Relaxed structures: In3Te2S

Biaxial strain was applied to In3Te2S in the (0001) plane. Positive strain is tensile. Indices refer to the conventional cell of the ordered crystal (P-3m1). The atoms and the rest of the lattice relaxed, so that the only stress is the imposed one.

In3Te2S (P-3m1), unstable to distortion according to a learned potential, relaxed in PBE (VASP):
{"group": "P-3m1", "cell": {"a": 4.313, "c": 10.581}, "sites": [["In", "1b", 0, 0, 0.5], ["In", "2d", "1/3", "2/3", 0.1425], ["S", "1a", 0, 0, 0], ["Te", "2d", "1/3", "2/3", 0.6687]]}

In3Te2S (P-3m1), -1.5% biaxial strain in the (0001) plane, relaxed in r2SCAN (VASP):
{"group": "P-3m1", "cell": {"a": 4.22, "c": 10.62}, "sites": [["In", "1b", 0, 0, 0.5], ["In", "2d", "1/3", "2/3", 0.1432], ["S", "1a", 0, 0, 0], ["Te", "2d", "1/3", "2/3", 0.6687]]}

In3Te2S (P-3m1), -1.5% biaxial strain in the (0001) plane, relaxed in PBE (VASP):
{"group": "P-3m1", "cell": {"a": 4.248, "c": 10.768}, "sites": [["In", "1b", 0, 0, 0.5], ["In", "2d", "1/3", "2/3", 0.1431], ["S", "1a", 0, 0, 0], ["Te", "2d", "1/3", "2/3", 0.6674]]}

In3Te2S (P-3m1), -0.75% biaxial strain in the (0001) plane, relaxed in r2SCAN (VASP):
{"group": "P-3m1", "cell": {"a": 4.252, "c": 10.523}, "sites": [["In", "1b", 0, 0, 0.5], ["In", "2d", "1/3", "2/3", 0.1429], ["S", "1a", 0, 0, 0], ["Te", "2d", "1/3", "2/3", 0.6696]]}

In3Te2S (P-3m1), -0.75% biaxial strain in the (0001) plane, relaxed in PBE (VASP):
{"group": "P-3m1", "cell": {"a": 4.281, "c": 10.675}, "sites": [["In", "1b", 0, 0, 0.5], ["In", "2d", "1/3", "2/3", 0.1428], ["S", "1a", 0, 0, 0], ["Te", "2d", "1/3", "2/3", 0.668]]}

In3Te2S (P-3m1), +0.75% biaxial strain in the (0001) plane, relaxed in r2SCAN (VASP):
{"group": "P-3m1", "cell": {"a": 4.316, "c": 10.326}, "sites": [["In", "1b", 0, 0, 0.5], ["In", "2d", "1/3", "2/3", 0.1424], ["S", "1a", 0, 0, 0], ["Te", "2d", "1/3", "2/3", 0.671]]}

In3Te2S (P-3m1), +0.75% biaxial strain in the (0001) plane, relaxed in PBE (VASP):
{"group": "P-3m1", "cell": {"a": 4.345, "c": 10.48}, "sites": [["In", "1b", 0, 0, 0.5], ["In", "2d", "1/3", "2/3", 0.1423], ["S", "1a", 0, 0, 0], ["Te", "2d", "1/3", "2/3", 0.6695]]}

In3Te2S (P-3m1), +1.5% biaxial strain in the (0001) plane, relaxed in r2SCAN (VASP):
{"group": "P-3m1", "cell": {"a": 4.349, "c": 10.235}, "sites": [["In", "1b", 0, 0, 0.5], ["In", "2d", "1/3", "2/3", 0.1421], ["S", "1a", 0, 0, 0], ["Te", "2d", "1/3", "2/3", 0.6714]]}

In3Te2S (P-3m1), +1.5% biaxial strain in the (0001) plane, relaxed in PBE (VASP):
{"group": "P-3m1", "cell": {"a": 4.378, "c": 10.385}, "sites": [["In", "1b", 0, 0, 0.5], ["In", "2d", "1/3", "2/3", 0.142], ["S", "1a", 0, 0, 0], ["Te", "2d", "1/3", "2/3", 0.67]]}

In3Te2S (P-3m1), +1.5% biaxial strain in the (0001) plane, other dimensions held, relaxed in r2SCAN (VASP):
{"group": "P-3m1", "cell": {"a": 4.349, "c": 10.422}, "sites": [["In", "1b", 0, 0, 0.5], ["In", "2d", "1/3", "2/3", 0.1423], ["S", "1a", 0, 0, 0], ["Te", "2d", "1/3", "2/3", 0.6691]]}

In3Te2S (P-3m1), +1.5% biaxial strain in the (0001) plane, other dimensions held, relaxed in PBE (VASP):
{"group": "P-3m1", "cell": {"a": 4.378, "c": 10.577}, "sites": [["In", "1b", 0, 0, 0.5], ["In", "2d", "1/3", "2/3", 0.1421], ["S", "1a", 0, 0, 0], ["Te", "2d", "1/3", "2/3", 0.6673]]}
